Relaxed structures: WMo2Al

In WMo2Al, a fraction x of the Al atoms was replaced by Ga. Every composition used one cell of 8 atoms with 2 of these sites, and the atoms and the lattice relaxed.

WMo2Al (P42/mmc), relaxed in PBEsol (our DFT code):
{"group": "P4_2/mmc", "cell": {"a": 4.91, "c": 4.974}, "sites": [["Al", "2c", 0, 0.5, 0], ["Mo", "4k", 0.2498, 0.5, 0.5], ["W", "2e", 0, 0, 0.25]]}

WMo2Al (P42/mmc), relaxed in vdW-DF2 (VASP):
{"group": "P4_2/mmc", "cell": {"a": 5.046, "c": 5.115}, "sites": [["Al", "2c", 0, 0.5, 0], ["Mo", "4k", 0.2498, 0.5, 0.5], ["W", "2e", 0, 0, 0.25]]}

WMo2Al (P42/mmc), relaxed in HSE06 (our DFT code):
{"group": "P4_2/mmc", "cell": {"a": 4.912, "c": 4.982}, "sites": [["Al", "2c", 0, 0.5, 0], ["Mo", "4k", 0.2499, 0.5, 0.5], ["W", "2e", 0, 0, 0.25]]}

W2Mo4AlGa (Pmmm), relaxed in PBEsol (our DFT code):
{"group": "Pmmm", "cell": {"a": 4.905, "b": 4.908, "c": 4.969}, "sites": [["Al", "1g", 0, 0.5, 0.5], ["Ga", "1b", 0.5, 0, 0], ["Mo", "2k", 0.2496, 0.5, 0], ["Mo", "2p", 0.5, 0.25, 0.5], ["W", "2q", 0, 0, 0.2503]]}

W2Mo4AlGa (Pmmm), relaxed in vdW-DF2 (VASP):
{"group": "Pmmm", "cell": {"a": 5.052, "b": 5.053, "c": 5.119}, "sites": [["Al", "1d", 0.5, 0, 0.5], ["Ga", "1e", 0, 0.5, 0], ["Mo", "2l", 0.2505, 0.5, 0.5], ["Mo", "2o", 0.5, 0.249, 0], ["W", "2q", 0, 0, 0.2508]]}

W2Mo4AlGa (Pmmm), relaxed in HSE06 (our DFT code):
{"group": "Pmmm", "cell": {"a": 4.911, "b": 4.915, "c": 4.977}, "sites": [["Al", "1g", 0, 0.5, 0.5], ["Ga", "1b", 0.5, 0, 0], ["Mo", "2k", 0.2495, 0.5, 0], ["Mo", "2p", 0.5, 0.2505, 0.5], ["W", "2q", 0, 0, 0.2505]]}

WMo2Ga (P42/mmc), relaxed in PBEsol (our DFT code):
{"group": "P4_2/mmc", "cell": {"a": 4.902, "c": 4.964}, "sites": [["Ga", "2c", 0, 0.5, 0], ["Mo", "4k", 0.2498, 0.5, 0.5], ["W", "2e", 0, 0, 0.25]]}

WMo2Ga (P42/mmc), relaxed in vdW-DF2 (VASP):
{"group": "P4_2/mmc", "cell": {"a": 5.059, "c": 5.124}, "sites": [["Ga", "2c", 0, 0.5, 0], ["Mo", "4k", 0.2497, 0.5, 0.5], ["W", "2e", 0, 0, 0.25]]}

WMo2Ga (P42/mmc), relaxed in HSE06 (our DFT code):
{"group": "P4_2/mmc", "cell": {"a": 4.912, "c": 4.975}, "sites": [["Ga", "2c", 0, 0.5, 0], ["Mo", "4k", 0.2501, 0.5, 0.5], ["W", "2e", 0, 0, 0.25]]}
